Relaxed structures: Sn2SeTe

In a sheet of Sn2SeTe, every Sn atom was replaced by Zn or Cd. Each began in the structure of Sn2SeTe, and the atoms and the in-plane lattice relaxed within its symmetry.

A sheet of Sn2SeTe, relaxed in PBEsol (GPAW):
8
Lattice="4.3545 0 0 0 8.6802 0 0 0 15.9883" pbc="T T F"
Te 0 1.117 6.391
Sn 2.177 3.405 6.63
Se 0 5.476 6.677
Sn 2.177 7.54 6.712
Sn 0 1.232 9.277
Se 2.177 3.296 9.312
Sn 0 5.367 9.358
Te 2.177 7.655 9.597

A sheet of Sn2SeTe, relaxed in RPBE (VASP):
8
Lattice="4.4938 0 0 0 8.9732 0 0 0 15.9883" pbc="T T F"
Te 0 1.152 6.355
Sn 2.247 3.522 6.61
Se 0 5.659 6.657
Sn 2.247 7.804 6.691
Sn 0 1.264 9.297
Se 2.247 3.409 9.331
Sn 0 5.546 9.379
Te 2.247 7.916 9.633

A sheet of Zn2SeTe, unstable to distortion according to a learned potential, relaxed in PBEsol (GPAW):
8
Lattice="3.6611 0 0 0 7.4642 0 0 0 16.0518" pbc="T T F"
Te 0 0.965 6.248
Se 0 4.712 6.509
Zn 1.831 2.931 7.028
Zn 1.831 6.481 7.097
Zn 0 1.062 8.955
Zn 0 4.612 9.024
Se 1.831 2.831 9.543
Te 1.831 6.578 9.804

A sheet of Cd2SeTe, unstable to distortion according to a learned potential, relaxed in PBEsol (GPAW):
8
Lattice="3.952 0 0 0 7.948 0 0 0 16.2744" pbc="T T F"
Te 0 1.025 6.275
Se 0 5.018 6.568
Cd 1.976 3.099 6.981
Cd 1.976 6.928 7.089
Cd 0 1.104 9.185
Cd 0 4.933 9.294
Se 1.976 3.014 9.706
Te 1.976 7.007 10

A sheet of Cd2SeTe, unstable to distortion according to a learned potential, relaxed in RPBE (VASP):
8
Lattice="4.1358 0 0 0 8.2285 0 0 0 16.2744" pbc="T T F"
Te 0 1.065 6.248
Se 0 5.192 6.554
Cd 2.068 3.202 6.946
Cd 2.068 7.177 7.05
Cd 0 1.138 9.224
Cd 0 5.113 9.329
Se 2.068 3.124 9.721
Te 2.068 7.251 10.027

A sheet of Zn2SeTe, held on the lattice of Sn2SeTe, relaxed in PBEsol (GPAW) (doubtful: a control may not isolate what it is meant to, or may not be quite as described):
8
Lattice="4.3527 0 0 0 8.67 0 0 0 15.9883" pbc="T T F"
Te 0 1.104 6.367
Se 0 5.432 6.664
Zn 2.176 4.373 7.108
Zn 2.176 8.572 7.141
Zn 0 0.19 8.847
Zn 0 4.389 8.88
Se 2.176 3.33 9.324
Te 2.176 7.658 9.621
